Crystal record: YTeCl (P4/nmm)

The starting structure is a calculated one from the Alexandria database (agm002143558).

Method
VASP relaxed the cell in r2SCAN, with PBE PAW potentials (Cl, Y_sv, Te), a 450 eV cutoff, Gaussian smearing of 0.02 eV. That geometry also served for the hybrid HSE06 (VASP).

Computing times, on virtual CPUs of a shared Intel Xeon server
Method | k-points | One run
r2SCAN (VASP) | 6×6×3 | 94 s on 1 CPU
MS2 (VASP) | 6×6×3 | 2.9 min on 1 CPU
HSEsol (VASP) | 3×3×2 | 3.6 min on 1 CPU
HSE06 (VASP) | 3×3×2 | 3.9 min on 1 CPU
One run is the wall time to compute the 6-atom cell from scratch, at fixed geometry with those k-points, plus any analysis of its bands, orbitals and charges, which differs between methods.

Spin-orbit coupling is left out of the properties listed below, though the crystal holds Te. For the thermal conductivity, force constants were fitted to randomly displaced supercells, with k-meshes of their own, for the phonons' Boltzmann equation with three-phonon, four-phonon and isotope scattering. The crystal is perfect, ordered and at its 0 K volume, and conduction and scattering by electrons are left out. With r2SCAN or PBEsol, half of about 90 measured crystals came within a fifth and nine in ten within a factor of 2, not counting the softest and most anharmonic, for which no value is given. Heat that tunnels between modes is added, by Wigner's formula. Where no program gave Born charges under r2SCAN, PBEsol's were used, which in eleven tests changed a value by up to 4%. A learned potential lacks long-range dipole forces, and is typically 10 to 25% from DFT.

Structure
The crystal is tetragonal, P4/nmm (No. 129, origin choice 1), with a = 4.367 Å, c = 8.022 Å. Its sites are Cl 2a (0, 0, 0); Y 2c (1/2, 0, 0.238); Te 2c (0, 1/2, 0.366).

Properties
Band gap (eV): r2SCAN gives 0.96, HSE06 gives 1.25
Formation energy (eV/atom): r2SCAN gives −2.048
Volume per atom (Å³): r2SCAN gives 25.50
Mean lattice thermal conductivity at 300 K (W/(m K)): r2SCAN gives 3.16

In r2SCAN the gap is direct; the valence edge is mainly Te p; the conduction edge is mainly Y d. PBEsol in the program VASP disagrees on the band gap, giving 0.38 eV. VdW-DF-cx in the program Quantum ESPRESSO disagrees on the band gap, giving 0.45 eV.

Stability
At 0 K, r2SCAN finds no imaginary vibration at the zone centre.